Relaxed structures from a DFT study of As on Zr's site in Pb2ZrTiO6 (R3m)

They can include metastable forms and reference structures, such as a clean host or a free molecule. Learned potentials proposed many of the starting structures, and made any amorphous part.

A periodic cell (AsO36Pb12Ti6Zr5, charge +1), relaxed in r2SCAN:
60
Lattice="5.7339 -6.621 -4.7477 -2.867 8.2762 -4.7477 5.7339 6.621 4.7477" pbc="T T T"
O 4.42 2.522 -7.841
Ti 2.756 1.596 -6.198
O 4.298 0.835 -5.345
O 2.898 3.31 -5.31
O 4.338 5.73 -5.323
O 7.108 5.695 -5.309
O 1.453 5.908 -5.265
O 5.71 -1.715 -5.23
Pb 2.967 -1.629 -4.795
Pb 5.714 3.362 -4.823
Zr 5.808 0.009 -3.882
Zr 2.812 4.959 -3.892
Zr 8.606 5.028 -3.914
O 1.343 9.172 -3.092
O 4.2 -0.748 -2.866
O 2.887 6.764 -2.876
O 8.616 6.771 -2.862
O 7.266 -0.954 -2.843
O 5.693 1.778 -2.841
O 1.319 4.073 -2.837
O 7.103 4.103 -2.812
O 4.408 4.204 -2.843
O 4.16 9.12 -2.813
O 7.322 9.121 -2.835
Pb 5.936 -3.43 -2.493
Pb 2.898 1.483 -2.541
Pb 5.651 6.378 -2.481
Pb -0.02 6.909 -2.519
Pb 8.692 1.901 -2.449
Ti 2.864 -1.758 -1.534
Ti 0.036 3.34 -1.473
Ti 5.735 3.256 -1.487
Ti 2.964 8.219 -1.452
Ti 8.581 -1.538 -1.432
O 1.404 7.493 -0.609
O 2.893 0.204 -0.507
O 1.505 2.437 -0.493
O 4.219 2.471 -0.504
O 7.144 2.491 -0.514
O 10.041 2.466 -0.523
O 5.69 4.954 -0.536
O 4.289 7.446 -0.488
O 7.18 7.442 -0.472
O 2.842 9.914 -0.547
O 4.372 12.469 -0.452
O 8.6 -0.032 -0.441
Pb 5.641 -0.022 -0.084
Pb 0.072 0.091 -0.069
Pb 2.877 4.834 -0.072
Pb 5.704 9.886 0.02
As 2.868 1.639 0.676
Zr 8.594 1.645 0.936
Zr 5.71 6.531 0.949
O 2.879 3.16 1.641
O 8.645 3.449 1.935
O 4.206 5.603 1.927
O 5.684 8.329 1.909
O 4.31 10.624 1.93
O 7.292 5.822 1.958
Pb 5.454 3.124 2.219

A periodic cell (AsO36Pb12Ti6Zr5, charge -1), relaxed in r2SCAN:
60
Lattice="5.7339 -6.621 -4.7477 -2.867 8.2762 -4.7477 5.7339 6.621 4.7477" pbc="T T T"
O 3.057 0.142 -7.578
O 4.327 2.551 -7.566
Ti 2.826 1.623 -6.198
O 5.636 -1.641 -5.316
O 4.41 0.907 -5.313
O 2.932 3.314 -5.286
O 1.463 5.78 -5.311
O 4.333 5.774 -5.279
O 7.208 5.84 -5.318
Pb 5.671 3.31 -4.797
Zr 5.727 -0.008 -3.867
Zr 2.825 4.943 -3.886
Zr 8.585 5.074 -3.913
O 7.212 -1.04 -2.879
O 4.168 -0.825 -2.859
O 5.868 1.757 -2.91
O 1.305 4.127 -2.856
O 7.156 4.116 -2.879
O 4.435 4.161 -2.884
O 2.968 6.722 -2.887
O 4.166 9.117 -2.869
O 7.306 9.059 -2.802
O 1.382 8.972 -2.687
Pb 5.877 -3.365 -2.456
Pb 8.585 1.861 -2.514
Pb 5.515 6.537 -2.516
Pb -0.029 6.687 -2.431
Pb 2.889 1.642 -2.185
Ti 2.924 -1.736 -1.555
Ti 8.598 -1.61 -1.463
Ti -0.052 3.347 -1.527
Ti 5.807 3.345 -1.525
Ti 2.857 8.286 -1.441
O 2.67 -0.16 -0.652
O 4.477 2.453 -0.692
O 1.29 2.495 -0.604
O 7.247 2.545 -0.558
O 10.003 2.455 -0.577
O 5.743 5.009 -0.608
O 4.356 7.438 -0.594
O 4.349 12.222 -0.613
O 8.505 -0.023 -0.534
O 1.548 7.272 -0.513
O 7.271 7.409 -0.465
O 2.858 9.843 -0.461
Pb 0.287 0.213 -0.084
Pb 8.561 4.93 -0.058
Pb 5.647 9.957 -0.05
Pb 5.692 0.096 0.03
Pb 2.815 4.881 -0.009
Zr 8.66 1.604 0.873
Zr 5.714 6.625 0.866
As 2.925 1.661 1.182
O 8.652 3.377 1.827
O 4.178 5.65 1.833
O 4.322 10.646 1.834
O 7.12 5.552 1.86
O 5.694 8.342 1.882
O 2.851 3.235 2.034
Pb 5.807 3.439 2.24

A periodic cell (AsO36Pb12Ti6Zr5, atomic moments summing to 0.9 μB), relaxed in r2SCAN:
60
Lattice="5.7339 -6.621 -4.7477 -2.867 8.2762 -4.7477 5.7339 6.621 4.7477" pbc="T T T"
O 4.413 2.545 -7.65
O 3.021 0.151 -7.596
Ti 2.794 1.603 -6.185
O 5.637 -1.639 -5.316
O 4.358 0.881 -5.318
O 2.931 3.305 -5.299
O 4.355 5.722 -5.322
O 1.473 5.8 -5.315
O 7.184 5.798 -5.316
Pb 2.887 -1.663 -4.77
Pb 5.656 3.299 -4.795
Zr 5.762 -0.008 -3.865
Zr 2.828 4.945 -3.891
Zr 8.562 5.05 -3.899
O 7.224 -1.031 -2.871
O 4.179 -0.82 -2.866
O 5.76 1.75 -2.858
O 1.298 4.124 -2.864
O 4.406 4.152 -2.856
O 2.956 6.736 -2.891
O 1.407 9.054 -2.891
O 4.181 9.114 -2.86
O 7.124 4.102 -2.832
O 7.346 9.082 -2.832
Pb 5.864 -3.359 -2.463
Pb 8.636 1.883 -2.494
Pb 5.533 6.483 -2.496
Pb -0.05 6.688 -2.437
Pb 2.892 1.612 -2.274
Ti 2.912 -1.701 -1.517
Ti 8.611 -1.579 -1.456
Ti -0.017 3.341 -1.509
Ti 5.774 3.299 -1.49
Ti 2.901 8.264 -1.45
O 2.77 -0.071 -0.58
O 1.344 2.513 -0.567
O 4.356 2.461 -0.569
O 9.995 2.468 -0.571
O 5.685 4.981 -0.574
O 1.463 7.407 -0.568
O 4.316 7.458 -0.554
O 4.352 12.303 -0.56
O 8.538 -0.037 -0.499
O 7.188 2.501 -0.534
O 7.221 7.409 -0.484
O 2.849 9.896 -0.537
Pb 0.248 0.16 -0.074
Pb 5.74 0.066 -0.026
Pb 2.877 4.793 -0.027
Pb 5.646 9.95 -0.032
Zr 8.659 1.625 0.901
Zr 5.714 6.597 0.907
As 2.954 1.631 1.069
O 2.938 3.205 1.841
O 4.302 10.626 1.846
O 8.639 3.397 1.868
O 7.172 5.646 1.908
O 4.18 5.655 1.872
O 5.693 8.341 1.898
Pb 5.809 3.349 2.278

A periodic cell (AsO36Pb12Ti6Zr5, charge +1), relaxed in r2SCAN:
60
Lattice="5.7339 -6.621 -4.7477 -2.867 8.2762 -4.7477 5.7339 6.621 4.7477" pbc="T T T"
O 4.476 2.51 -7.78
Ti 2.726 1.556 -6.163
O 4.29 0.829 -5.302
O 2.943 3.28 -5.289
O 4.348 5.695 -5.295
O 7.118 5.672 -5.295
O 5.606 -1.697 -5.232
O 1.435 5.891 -5.208
Pb 3.084 -1.7 -4.809
Pb 5.592 3.305 -4.837
Zr 2.78 4.914 -3.883
Zr 8.558 5.007 -3.884
Zr 5.826 -0.032 -3.843
O 1.418 9.133 -3.039
O 7.24 -1.004 -2.799
O 4.175 -0.78 -2.83
O 5.615 1.727 -2.788
O 1.286 4.053 -2.803
O 4.375 4.16 -2.827
O 2.931 6.711 -2.842
O 8.663 6.735 -2.813
O 4.203 9.06 -2.778
O 7.343 9.086 -2.802
O 7.087 4.064 -2.73
Pb 6.014 -3.479 -2.535
Pb 3.02 1.471 -2.487
Pb 8.783 1.824 -2.467
Pb 5.499 6.401 -2.472
Pb -0.091 6.788 -2.47
Pb 2.672 11.398 -2.505
Ti 2.863 -1.809 -1.53
Ti 0.061 3.292 -1.454
Ti 5.822 3.258 -1.503
Ti 8.595 -1.572 -1.422
Ti 2.924 8.204 -1.423
O 1.388 7.461 -0.571
O 4.115 2.435 -0.457
O 9.954 2.5 -0.509
O 5.603 4.916 -0.501
O 4.259 7.426 -0.458
O 2.867 9.898 -0.532
O 8.6 -0.061 -0.43
O 2.853 0.193 -0.445
O 7.086 2.447 -0.44
O 1.379 2.451 -0.434
O 7.151 7.42 -0.432
O 4.353 12.423 -0.426
Pb 0.203 0.066 -0.056
Pb 2.979 4.742 -0.073
Pb 5.695 -0.053 -0.049
Pb 5.595 9.866 0.024
As 2.954 1.582 0.754
Zr 8.624 1.594 0.958
Zr 5.747 6.505 0.974
O 2.881 3.11 1.7
O 4.196 5.581 1.933
O 4.269 10.605 1.914
O 8.632 3.392 1.984
O 5.587 8.297 1.969
O 7.231 5.77 2.06

A periodic cell (AsO78Pb26Ti13Zr12, charge +1), relaxed in r2SCAN:
130
Lattice="11.4679 -3.3105 4.7477 8.6009 1.6552 -9.4954 2.867 8.2762 9.4954" pbc="T T T"
O 9.967 2.436 -7.607
Ti 8.626 1.679 -6.257
O 7.173 0.82 -5.341
O 10.02 0.795 -5.317
O 8.621 3.305 -5.322
O 12.925 0.841 -5.247
Pb 11.423 3.311 -4.773
Zr 11.49 -0.029 -3.86
Zr 17.225 0.053 -3.93
Zr 8.581 4.958 -3.864
O 15.733 -0.913 -2.904
O 18.694 -0.935 -2.899
O 11.408 1.74 -2.866
O 5.702 1.764 -2.874
O 17.155 1.755 -2.852
O 12.828 4.043 -2.856
O 7.077 4.075 -2.853
O 10.128 4.095 -2.882
O 13.009 -0.882 -2.846
Pb 8.629 1.603 -2.514
Pb 14.401 1.67 -2.42
Pb 11.396 6.662 -2.45
Ti 14.319 -1.642 -1.486
Ti 5.739 3.333 -1.512
Ti 11.482 3.296 -1.52
Ti 17.21 3.315 -1.509
O 2.833 -0.006 -0.552
O 14.392 0.008 -0.555
O 4.346 2.438 -0.564
O 7.269 2.44 -0.551
O 9.94 2.455 -0.556
O 12.861 2.45 -0.557
O 15.751 2.504 -0.55
O 18.637 2.488 -0.566
O 11.439 4.933 -0.566
O 17.216 4.991 -0.58
O 12.902 7.425 -0.575
O 10.051 7.472 -0.566
O 8.619 0.181 -0.544
Pb 5.855 0.031 -0.095
Pb 11.373 0.039 -0.084
Pb 8.59 4.845 -0.1
Pb 17.162 0.029 -0.044
Pb 14.363 4.975 -0.015
As 8.602 1.645 0.652
Zr 2.928 1.622 0.914
Zr 14.307 1.653 0.911
Zr 11.408 6.56 0.87
O 7.283 0.894 1.622
O 9.94 0.911 1.619
O 8.609 3.175 1.606
O 5.822 -1.498 1.88
O 11.41 -1.501 1.878
O 4.492 0.815 1.89
O 12.737 0.814 1.873
O 15.838 0.778 1.925
O 2.883 3.409 1.876
O 14.335 3.426 1.883
O 20.098 3.396 1.874
O 7.262 5.629 1.88
O 9.932 5.64 1.883
O 18.702 5.697 1.866
O 13.022 5.826 1.877
O 15.72 5.754 1.877
O 11.531 8.34 1.858
Pb 8.602 -1.407 2.222
Pb 11.223 3.144 2.209
Pb 5.946 3.175 2.229
Pb 8.594 8.53 2.245
Pb 14.499 -1.766 2.296
Pb 17.208 3.427 2.305
Pb 14.163 8.097 2.257
Ti 20.072 5.016 3.245
Ti 5.644 -0.059 3.281
Ti 11.588 -0.057 3.283
Ti 14.304 4.913 3.266
Ti 8.592 5.068 3.283
O 7.207 -0.77 4.131
O 10.031 -0.777 4.139
O 5.801 1.652 4.148
O 11.431 1.655 4.136
O 7.203 4.063 4.136
O 9.993 4.071 4.132
O 12.923 -0.807 4.238
O 17.221 1.618 4.213
O 15.776 4.13 4.183
O 4.288 4.159 4.217
O 12.913 4.171 4.231
O 18.618 4.162 4.183
O 14.317 6.622 4.183
O 20.058 6.615 4.188
O 8.59 6.582 4.262
Pb 8.572 1.691 4.649
Pb 14.352 1.66 4.741
Pb 5.685 6.649 4.732
Pb 17.238 6.553 4.715
Pb 11.521 6.671 4.686
Zr 5.718 3.3 5.591
Zr 11.445 3.304 5.575
Zr 17.251 3.278 5.638
Zr 8.624 8.287 5.612
O 9.95 2.422 6.623
O 12.944 2.405 6.596
O 7.258 2.473 6.631
O 15.648 2.5 6.622
O 17.208 5.043 6.629
O 5.813 5.071 6.599
O 4.349 7.379 6.622
O 12.799 7.424 6.626
O 7.042 7.5 6.624
O 10.149 7.47 6.643
O 11.442 5.075 6.65
Pb 11.527 0.081 7.046
Pb 8.497 4.887 7.047
Pb 14.409 4.866 7.042
Ti 11.462 6.536 7.928
Ti 14.374 1.631 7.999
Ti 5.718 6.604 8.008
O 12.901 0.823 8.913
O 14.311 3.327 8.914
O 7.159 5.786 8.927
O 15.804 5.768 8.949
O 18.671 5.824 8.907
O 10.045 5.869 8.949
O 12.899 5.854 8.935
Pb 11.477 3.275 9.463
Pb 2.898 8.219 9.462
Zr 8.621 5.009 10.38
Zr 14.312 5.003 10.38
O 12.824 4.068 11.367

A periodic cell (AsO78Pb26Ti13Zr12, charge -1), relaxed in r2SCAN:
130
Lattice="11.4679 -3.3105 4.7477 8.6009 1.6552 -9.4954 2.867 8.2762 9.4954" pbc="T T T"
O 9.953 2.444 -7.619
Ti 8.599 1.65 -6.214
O 7.181 0.806 -5.3
O 10.064 0.848 -5.308
O 12.938 0.77 -5.32
O 15.803 0.848 -5.276
O 8.59 3.317 -5.323
Pb 11.473 3.325 -4.785
Zr 8.596 4.955 -3.853
Zr 11.459 -0.001 -3.85
Zr 17.213 -0.006 -3.849
O 12.975 -0.954 -2.887
O 18.703 -0.959 -2.852
O 5.674 1.743 -2.871
O 17.26 1.743 -2.854
O 11.599 1.758 -2.898
O 10.142 4.095 -2.898
O 12.815 4.143 -2.936
O 7.007 4.162 -2.896
O 15.694 -0.889 -2.847
Pb 14.341 1.694 -2.446
Pb 11.48 6.665 -2.444
Pb 8.614 1.649 -2.168
Ti 14.302 -1.638 -1.485
Ti 17.211 3.321 -1.463
Ti 5.663 3.362 -1.532
Ti 11.542 3.374 -1.542
O 10.193 2.529 -0.655
O 8.486 -0.156 -0.641
O 2.861 0.019 -0.565
O 14.261 0.002 -0.579
O 15.82 2.402 -0.551
O 4.23 2.513 -0.578
O 7.027 2.549 -0.639
O 18.685 2.517 -0.568
O 13.009 2.572 -0.611
O 11.512 5.027 -0.602
O 10.054 7.479 -0.552
O 17.145 4.932 -0.504
O 12.917 7.478 -0.538
Pb 17.162 0.034 -0.036
Pb 5.992 0.142 -0.019
Pb 11.304 0.118 0.034
Pb 8.629 4.74 0.022
Pb 14.36 5.008 -0.027
Zr 2.922 1.621 0.901
Zr 14.29 1.675 0.867
Zr 11.444 6.607 0.879
As 8.623 1.654 1.2
O 15.767 0.718 1.825
O 7.251 5.605 1.85
O 5.891 -1.499 1.865
O 11.428 -1.5 1.867
O 4.47 0.818 1.907
O 12.703 0.882 1.867
O 2.883 3.402 1.872
O 14.398 3.427 1.875
O 20.1 3.404 1.887
O 9.952 5.647 1.855
O 12.982 5.732 1.869
O 18.7 5.716 1.881
O 15.677 5.824 1.9
O 11.534 8.345 1.909
O 9.976 0.788 2.031
O 7.185 0.877 1.997
O 8.642 3.274 2.025
Pb 14.41 -1.697 2.309
Pb 8.593 -1.647 2.348
Pb 5.765 3.283 2.334
Pb 11.486 3.326 2.339
Pb 17.225 3.364 2.296
Pb 14.248 8.217 2.318
Pb 8.543 8.378 2.312
Ti 5.718 -0.02 3.299
Ti 11.494 -0.027 3.314
Ti 8.616 4.989 3.297
Ti 14.351 4.961 3.261
Ti 20.078 4.955 3.267
O 17.084 1.71 4.142
O 10.071 -0.889 4.227
O 12.902 -0.822 4.199
O 5.745 1.642 4.224
O 11.449 1.643 4.223
O 4.338 4.136 4.157
O 7.196 4.132 4.216
O 12.923 4.099 4.163
O 18.644 4.113 4.177
O 10.068 4.195 4.22
O 15.798 4.22 4.206
O 8.569 6.635 4.15
O 14.279 6.631 4.173
O 20.037 6.609 4.191
Pb 14.371 1.621 4.736
Pb 11.473 6.603 4.716
Pb 17.204 6.578 4.73
Pb 5.69 6.666 4.727
Pb 8.586 1.622 4.75
Zr 5.769 3.34 5.63
Zr 11.472 3.27 5.636
Zr 17.242 3.275 5.629
Zr 8.611 8.284 5.629
O 15.679 2.456 6.622
O 11.556 5.046 6.572
O 17.274 5.028 6.633
O 5.717 5.082 6.648
O 10.049 7.26 6.596
O 4.366 7.41 6.642
O 7.058 7.422 6.612
O 12.806 7.413 6.63
O 7.226 2.389 6.668
O 12.99 2.424 6.662
O 9.93 2.485 6.665
Pb 11.513 -0.003 7.08
Pb 14.355 4.914 7.055
Pb 8.615 4.992 7.063
Ti 14.348 1.654 8.012
Ti 11.487 6.528 7.966
Ti 5.749 6.628 8.017
O 12.928 0.8 8.933
O 10.051 5.647 8.888
O 12.933 5.745 8.914
O 15.794 5.731 8.933
O 7.187 5.8 8.922
O 18.642 5.81 8.922
O 14.359 3.289 8.962
Pb 11.455 3.3 9.479
Pb 2.902 8.26 9.491
Zr 8.613 5.014 10.384
Zr 14.325 5.001 10.39
O 12.807 4.109 11.383

A periodic cell (AsO78Pb26Ti13Zr12, atomic moments summing to 0.9 μB), relaxed in r2SCAN:
130
Lattice="11.4679 -3.3105 4.7477 8.6009 1.6552 -9.4954 2.867 8.2762 9.4954" pbc="T T T"
O 9.961 2.42 -7.636
Ti 8.594 1.669 -6.25
O 7.145 0.841 -5.345
O 10.023 0.818 -5.335
O 12.902 0.816 -5.332
O 15.771 0.848 -5.333
O 8.606 3.323 -5.348
Pb 11.438 3.336 -4.79
Zr 11.455 0.002 -3.875
Zr 17.202 0.023 -3.902
Zr 8.579 4.972 -3.88
O 12.986 -0.901 -2.902
O 15.709 -0.905 -2.888
O 18.707 -0.908 -2.898
O 5.66 1.76 -2.886
O 11.498 1.759 -2.9
O 17.197 1.758 -2.884
O 7.029 4.13 -2.903
O 10.124 4.115 -2.907
O 12.813 4.108 -2.927
Pb 14.346 1.689 -2.455
Pb 11.469 6.655 -2.465
Pb 8.607 1.662 -2.276
Ti 14.3 -1.636 -1.508
Ti 11.499 3.345 -1.541
Ti 17.194 3.328 -1.505
Ti 5.693 3.351 -1.532
O 8.57 -0.073 -0.624
O 2.865 0.02 -0.592
O 14.312 0.012 -0.597
O 4.248 2.508 -0.597
O 7.09 2.537 -0.621
O 10.093 2.531 -0.624
O 12.939 2.521 -0.615
O 15.776 2.46 -0.577
O 18.644 2.497 -0.595
O 11.492 5.006 -0.613
O 17.174 4.965 -0.559
O 10.034 7.47 -0.584
O 12.893 7.481 -0.574
Pb 17.155 0.047 -0.057
Pb 5.909 0.091 -0.064
Pb 11.333 0.091 -0.055
Pb 8.602 4.809 -0.065
Pb 14.344 4.998 -0.05
Zr 2.906 1.627 0.879
Zr 14.286 1.67 0.859
Zr 11.419 6.6 0.854
As 8.607 1.666 1.075
O 5.836 -1.482 1.834
O 11.38 -1.487 1.832
O 12.712 0.841 1.842
O 15.794 0.767 1.833
O 7.232 0.876 1.83
O 9.978 0.871 1.828
O 8.611 3.25 1.829
O 7.252 5.629 1.835
O 9.933 5.642 1.832
O 4.483 0.832 1.854
O 2.863 3.403 1.851
O 14.348 3.433 1.854
O 20.063 3.418 1.861
O 18.699 5.747 1.857
O 12.988 5.787 1.851
O 15.679 5.792 1.871
O 11.489 8.357 1.864
Pb 8.593 -1.653 2.294
Pb 14.444 -1.698 2.279
Pb 5.737 3.296 2.292
Pb 11.442 3.305 2.299
Pb 17.195 3.359 2.285
Pb 14.188 8.185 2.274
Pb 8.559 8.438 2.276
Ti 14.331 4.957 3.24
Ti 20.064 4.966 3.235
Ti 5.674 -0.033 3.27
Ti 11.519 -0.035 3.267
Ti 8.59 5.029 3.26
O 10.02 -0.815 4.149
O 17.128 1.695 4.138
O 4.303 4.133 4.142
O 10.022 4.139 4.149
O 12.894 4.132 4.147
O 12.881 -0.826 4.186
O 5.76 1.651 4.159
O 11.437 1.653 4.153
O 7.179 4.121 4.153
O 18.625 4.143 4.162
O 15.772 4.183 4.179
O 8.577 6.624 4.157
O 14.296 6.632 4.155
O 20.053 6.625 4.157
Pb 14.362 1.641 4.711
Pb 8.579 1.654 4.698
Pb 11.475 6.616 4.7
Pb 17.2 6.58 4.707
Pb 5.679 6.661 4.708
Zr 5.742 3.329 5.595
Zr 11.452 3.291 5.595
Zr 17.23 3.288 5.615
Zr 8.608 8.294 5.606
O 7.233 2.434 6.627
O 9.933 2.45 6.619
O 12.978 2.436 6.613
O 15.673 2.447 6.597
O 17.231 5.044 6.611
O 5.711 5.085 6.602
O 11.479 5.056 6.568
O 4.358 7.425 6.612
O 7.052 7.444 6.597
O 10.087 7.357 6.591
O 12.814 7.385 6.604
Pb 11.475 0.018 7.046
Pb 14.332 4.93 7.035
Pb 8.596 4.973 7.049
Ti 14.329 1.66 7.981
Ti 5.73 6.632 7.987
Ti 11.468 6.58 7.957
O 12.898 0.826 8.903
O 14.348 3.306 8.923
O 10.023 5.744 8.883
O 7.159 5.794 8.899
O 12.9 5.752 8.888
O 15.768 5.778 8.912
O 18.627 5.809 8.902
Pb 11.447 3.324 9.448
Pb 2.885 8.25 9.457
Zr 8.596 5.013 10.364
Zr 14.313 5.007 10.36
O 12.801 4.108 11.352

A periodic cell (AsO78Pb26Ti13Zr12, charge +1), relaxed in r2SCAN:
130
Lattice="11.4679 -3.3105 4.7477 8.6009 1.6552 -9.4954 2.867 8.2762 9.4954" pbc="T T T"
O 9.973 2.433 -7.604
Ti 8.606 1.679 -6.249
O 7.18 0.811 -5.326
O 10.033 0.82 -5.307
O 8.644 3.305 -5.311
O 12.918 0.848 -5.228
Pb 11.351 3.288 -4.808
Zr 17.23 0.04 -3.923
Zr 8.566 4.966 -3.859
Zr 11.484 -0.031 -3.845
O 15.721 -0.909 -2.904
O 18.697 -0.943 -2.884
O 5.657 1.768 -2.865
O 10.11 4.084 -2.877
O 13.002 -0.883 -2.837
O 11.364 1.742 -2.845
O 17.124 1.741 -2.843
O 12.836 4.038 -2.823
O 7.064 4.083 -2.846
Pb 8.678 1.61 -2.487
Pb 11.38 6.709 -2.463
Pb 14.469 1.627 -2.44
Ti 11.561 3.333 -1.573
Ti 14.31 -1.655 -1.486
Ti 5.761 3.313 -1.488
Ti 17.207 3.329 -1.503
O 14.395 0.003 -0.558
O 4.304 2.46 -0.563
O 15.741 2.508 -0.556
O 18.626 2.484 -0.56
O 11.404 4.924 -0.559
O 17.212 4.99 -0.569
O 12.899 7.414 -0.579
O 10.046 7.478 -0.556
O 2.818 -0.01 -0.548
O 8.576 0.168 -0.516
O 9.847 2.432 -0.514
O 12.829 2.437 -0.54
O 7.178 2.461 -0.536
Pb 5.896 0.026 -0.092
Pb 11.419 0.038 -0.072
Pb 8.65 4.795 -0.1
Pb 17.131 0.04 -0.028
Pb 14.378 5.013 -0.017
As 8.662 1.62 0.697
Zr 2.936 1.622 0.916
Zr 14.304 1.669 0.903
Zr 11.407 6.565 0.869
O 7.3 0.9 1.639
O 8.583 3.159 1.644
O 9.972 0.876 1.656
O 5.828 -1.498 1.894
O 11.422 -1.509 1.888
O 4.495 0.811 1.901
O 12.747 0.806 1.877
O 15.827 0.794 1.902
O 2.867 3.403 1.894
O 14.334 3.431 1.892
O 20.093 3.4 1.886
O 7.272 5.632 1.893
O 9.944 5.63 1.893
O 18.714 5.716 1.871
O 13.019 5.822 1.869
O 15.711 5.761 1.892
O 11.547 8.337 1.871
Pb 8.6 -1.462 2.249
Pb 6.027 3.121 2.189
Pb 14.497 -1.721 2.306
Pb 11.31 3.19 2.254
Pb 17.168 3.373 2.326
Pb 14.138 8.125 2.263
Pb 8.575 8.508 2.261
Ti 5.64 -0.066 3.295
Ti 11.576 -0.054 3.286
Ti 14.305 4.927 3.27
Ti 20.054 5.003 3.256
Ti 8.598 5.063 3.291
O 7.202 -0.778 4.145
O 11.436 1.658 4.144
O 7.202 4.063 4.146
O 10.03 -0.783 4.155
O 12.906 -0.807 4.248
O 5.813 1.648 4.153
O 17.185 1.642 4.206
O 9.994 4.072 4.15
O 15.761 4.145 4.204
O 12.882 4.17 4.204
O 18.607 4.171 4.195
O 14.295 6.63 4.197
O 20.051 6.621 4.185
O 4.259 4.173 4.271
O 8.592 6.583 4.264
Pb 14.363 1.641 4.743
Pb 8.587 1.677 4.655
Pb 17.233 6.54 4.718
Pb 5.691 6.626 4.738
Pb 11.504 6.671 4.71
Zr 5.732 3.295 5.574
Zr 11.441 3.309 5.595
Zr 17.262 3.256 5.649
Zr 8.618 8.291 5.628
O 9.957 2.398 6.63
O 12.945 2.414 6.599
O 7.26 2.468 6.632
O 15.644 2.505 6.639
O 17.212 5.039 6.633
O 5.833 5.058 6.6
O 4.341 7.348 6.625
O 7.04 7.485 6.631
O 12.778 7.453 6.646
O 11.458 5.078 6.666
O 10.125 7.455 6.662
Pb 11.533 0.097 7.048
Pb 14.407 4.819 7.036
Pb 8.483 4.922 7.057
Ti 14.378 1.62 8.014
Ti 11.47 6.547 7.952
Ti 5.713 6.615 8.008
O 12.888 0.826 8.918
O 14.297 3.334 8.915
O 7.15 5.775 8.936
O 18.673 5.814 8.903
O 15.806 5.767 8.96
O 10.037 5.868 8.959
O 12.892 5.863 8.958
Pb 11.474 3.289 9.474
Pb 2.911 8.229 9.468
Zr 8.619 5.01 10.394
Zr 14.316 5.003 10.382
O 12.834 4.059 11.374

A periodic cell (AsO36Pb12Ti6Zr5, charge -1), relaxed in r2SCAN:
60
Lattice="5.7339 -6.621 -4.7477 -2.867 8.2762 -4.7477 5.7339 6.621 4.7477" pbc="T T T"
O 4.306 2.501 -7.522
Ti 2.855 1.646 -6.19
O 5.682 -1.62 -5.346
O 4.312 0.853 -5.275
O 2.878 3.311 -5.285
O 1.435 5.731 -5.337
O 4.297 5.813 -5.288
O 7.161 5.807 -5.302
Pb 5.734 3.32 -4.781
Zr 5.741 -0.009 -3.871
Zr 2.86 4.975 -3.876
Zr 8.605 5.046 -3.912
O 7.236 -0.995 -2.894
O 4.229 -0.928 -2.881
O 5.813 1.753 -2.893
O 1.312 4.118 -2.892
O 7.124 4.118 -2.899
O 4.418 4.164 -2.879
O 2.796 6.754 -2.892
O 8.692 6.768 -2.863
O 4.161 9.075 -2.886
O 7.301 9.076 -2.869
O 1.41 9.072 -2.765
Pb 8.606 1.774 -2.479
Pb 5.774 -3.302 -2.431
Pb 5.712 6.57 -2.441
Pb 0.021 6.659 -2.428
Pb 2.861 1.656 -2.196
Ti 2.885 -1.722 -1.548
Ti 8.596 -1.621 -1.471
Ti 5.793 3.335 -1.529
Ti -0.06 3.354 -1.538
Ti 2.877 8.26 -1.458
O 2.822 -0.137 -0.636
O 8.586 0.008 -0.59
O 1.295 2.507 -0.638
O 4.421 2.518 -0.65
O 7.214 2.515 -0.578
O 9.988 2.505 -0.583
O 5.778 5.008 -0.608
O 4.301 7.413 -0.592
O 7.173 7.447 -0.551
O 4.308 12.315 -0.608
O 1.451 7.406 -0.545
O 2.853 9.901 -0.541
Pb 8.598 4.937 -0.053
Pb 5.574 0.097 -0.002
Pb 0.208 0.168 -0.019
Pb 2.849 4.792 0.002
Pb 5.737 9.954 -0.044
Zr 8.616 1.607 0.854
Zr 5.715 6.599 0.88
As 2.877 1.663 1.162
O 8.581 3.372 1.824
O 4.202 5.639 1.838
O 5.66 8.356 1.849
O 4.338 10.682 1.83
O 7.206 5.67 1.855
O 2.847 3.284 1.997
Pb 5.767 3.327 2.293
